Relaxed structures: Sc3Pd2Zn

The outermost plane of Pd on both faces of a (110) film of Sc3Pd2Zn was replaced by Ni, Cu or Au. The film has 24 atoms in its cell. They relaxed, at the in-plane lattice that an earlier step gave it.

A (110) film of Sc3Pd2Zn, about 9 Å thick, relaxed in PBEsol:
24
Lattice="9.7198 0 0 0 4.6559 0 0 0 19.984" pbc="T T F"
Sc 0 2.328 6.499
Sc 3.203 2.328 6.455
Sc 6.517 2.328 6.455
Zn 4.86 0 6.552
Pd 1.631 0 6.742
Pd 8.089 0 6.742
Pd 1.617 2.328 8.756
Zn 4.86 2.328 8.765
Pd 8.103 2.328 8.756
Sc 0 0 8.865
Sc 3.228 0 8.85
Sc 6.492 0 8.85
Sc 0 2.328 11.118
Sc 3.228 2.328 11.134
Sc 6.492 2.328 11.134
Pd 1.617 0 11.228
Zn 4.86 0 11.219
Pd 8.103 0 11.228
Pd 1.631 2.328 13.242
Pd 8.089 2.328 13.242
Zn 4.86 2.328 13.432
Sc 0 0 13.485
Sc 3.203 0 13.529
Sc 6.517 0 13.529

A (110) film of Sc3Pd2Zn, about 9 Å thick, relaxed in r2SCAN:
24
Lattice="9.7198 0 0 0 4.6559 0 0 0 19.984" pbc="T T F"
Sc 0 2.328 6.448
Sc 3.211 2.328 6.397
Sc 6.509 2.328 6.397
Zn 4.86 0 6.493
Pd 1.633 0 6.69
Pd 8.087 0 6.69
Pd 1.618 2.328 8.744
Zn 4.86 2.328 8.748
Pd 8.101 2.328 8.744
Sc 0 0 8.842
Sc 3.226 0 8.831
Sc 6.493 0 8.831
Sc 0 2.328 11.141
Pd 1.618 0 11.24
Zn 4.86 0 11.236
Pd 8.101 0 11.24
Sc 3.226 2.328 11.153
Sc 6.493 2.328 11.153
Pd 1.633 2.328 13.294
Pd 8.087 2.328 13.294
Sc 0 0 13.536
Zn 4.86 2.328 13.491
Sc 3.211 0 13.587
Sc 6.509 0 13.587

A (110) film of Sc3Pd2Zn, about 9 Å thick, with Ni for the outermost Pd, relaxed in PBEsol:
24
Lattice="9.7198 0 0 0 4.6559 0 0 0 20.0742" pbc="T T F"
Sc 3.152 2.328 6.545
Sc 6.568 2.328 6.545
Zn 4.86 0 6.613
Sc 0 2.328 6.605
Ni 1.626 0 6.925
Ni 8.094 0 6.925
Pd 1.624 2.328 8.81
Zn 4.86 2.328 8.818
Pd 8.096 2.328 8.81
Sc 0 0 8.876
Sc 3.198 0 8.867
Sc 6.522 0 8.867
Sc 0 2.328 11.198
Sc 3.198 2.328 11.207
Sc 6.522 2.328 11.207
Pd 1.624 0 11.265
Zn 4.86 0 11.256
Pd 8.096 0 11.265
Ni 1.626 2.328 13.15
Ni 8.094 2.328 13.15
Sc 0 0 13.469
Sc 3.152 0 13.53
Sc 6.568 0 13.53
Zn 4.86 2.328 13.461

A (110) film of Sc3Pd2Zn, about 9 Å thick, with Ni for the outermost Pd, relaxed in r2SCAN:
24
Lattice="9.7198 0 0 0 4.6559 0 0 0 20.0742" pbc="T T F"
Sc 3.157 2.328 6.485
Sc 6.563 2.328 6.485
Zn 4.86 0 6.564
Sc 0 2.328 6.557
Ni 1.622 0 6.879
Ni 8.098 0 6.879
Sc 3.197 0 8.849
Sc 6.523 0 8.849
Pd 1.628 2.328 8.794
Zn 4.86 2.328 8.791
Pd 8.092 2.328 8.794
Sc 0 0 8.854
Sc 0 2.328 11.22
Sc 3.197 2.328 11.225
Sc 6.523 2.328 11.225
Pd 1.628 0 11.28
Zn 4.86 0 11.283
Pd 8.092 0 11.28
Ni 1.622 2.328 13.195
Ni 8.098 2.328 13.195
Sc 0 0 13.517
Zn 4.86 2.328 13.511
Sc 3.157 0 13.589
Sc 6.563 0 13.589

A (110) film of Sc3Pd2Zn, about 9 Å thick, with Cu for the outermost Pd, relaxed in PBEsol:
24
Lattice="9.7198 0 0 0 4.6559 0 0 0 20.0742" pbc="T T F"
Sc 0 2.328 6.515
Sc 3.204 2.328 6.514
Sc 6.516 2.328 6.514
Zn 4.86 0 6.66
Cu 1.618 0 6.802
Cu 8.102 0 6.802
Pd 1.609 2.328 8.677
Pd 8.111 2.328 8.677
Zn 4.86 2.328 8.802
Sc 0 0 8.92
Sc 3.202 0 8.915
Sc 6.518 0 8.915
Sc 0 2.328 11.154
Sc 3.202 2.328 11.16
Sc 6.518 2.328 11.16
Zn 4.86 0 11.272
Pd 1.609 0 11.397
Pd 8.111 0 11.397
Cu 1.618 2.328 13.272
Cu 8.102 2.328 13.272
Zn 4.86 2.328 13.415
Sc 0 0 13.559
Sc 3.204 0 13.56
Sc 6.516 0 13.56

A (110) film of Sc3Pd2Zn, about 9 Å thick, with Cu for the outermost Pd, relaxed in r2SCAN:
24
Lattice="9.7198 0 0 0 4.6559 0 0 0 20.0742" pbc="T T F"
Sc 0 2.328 6.439
Sc 3.2 2.328 6.449
Sc 6.52 2.328 6.449
Zn 4.86 0 6.614
Cu 1.621 0 6.743
Cu 8.099 0 6.743
Pd 1.611 2.328 8.642
Pd 8.109 2.328 8.642
Zn 4.86 2.328 8.766
Sc 0 0 8.892
Sc 3.194 0 8.901
Sc 6.525 0 8.901
Sc 0 2.328 11.182
Sc 3.194 2.328 11.173
Sc 6.525 2.328 11.173
Zn 4.86 0 11.308
Pd 1.611 0 11.432
Pd 8.109 0 11.432
Cu 1.621 2.328 13.331
Cu 8.099 2.328 13.331
Zn 4.86 2.328 13.46
Sc 0 0 13.635
Sc 3.2 0 13.625
Sc 6.52 0 13.625

A (110) film of Sc3Pd2Zn, about 9 Å thick, with Au for the outermost Pd, relaxed in PBEsol:
24
Lattice="9.7198 0 0 0 4.6559 0 0 0 20.0742" pbc="T T F"
Sc 0 2.328 6.429
Sc 3.217 2.328 6.451
Sc 6.503 2.328 6.451
Zn 4.86 0 6.624
Au 1.655 0 6.681
Au 8.065 0 6.681
Pd 1.596 2.328 8.736
Pd 8.124 2.328 8.736
Zn 4.86 2.328 8.767
Sc 0 0 8.929
Sc 3.228 0 8.93
Sc 6.492 0 8.93
Sc 0 2.328 11.145
Sc 3.228 2.328 11.144
Sc 6.492 2.328 11.144
Pd 1.596 0 11.339
Zn 4.86 0 11.308
Pd 8.124 0 11.339
Au 1.655 2.328 13.393
Au 8.065 2.328 13.393
Zn 4.86 2.328 13.45
Sc 0 0 13.645
Sc 3.217 0 13.623
Sc 6.503 0 13.623

A (110) film of Sc3Pd2Zn, about 9 Å thick, with Au for the outermost Pd, relaxed in r2SCAN:
24
Lattice="9.7198 0 0 0 4.6559 0 0 0 20.0742" pbc="T T F"
Sc 0 2.328 6.357
Sc 3.219 2.328 6.391
Sc 6.501 2.328 6.391
Au 1.656 0 6.627
Zn 4.86 0 6.571
Au 8.064 0 6.627
Pd 1.599 2.328 8.712
Zn 4.86 2.328 8.746
Pd 8.121 2.328 8.712
Sc 0 0 8.904
Sc 3.224 0 8.915
Sc 6.496 0 8.915
Sc 0 2.328 11.17
Sc 3.224 2.328 11.159
Sc 6.496 2.328 11.159
Zn 4.86 0 11.328
Pd 1.599 0 11.362
Pd 8.121 0 11.362
Au 1.656 2.328 13.447
Au 8.064 2.328 13.447
Zn 4.86 2.328 13.503
Sc 0 0 13.717
Sc 3.219 0 13.683
Sc 6.501 0 13.683
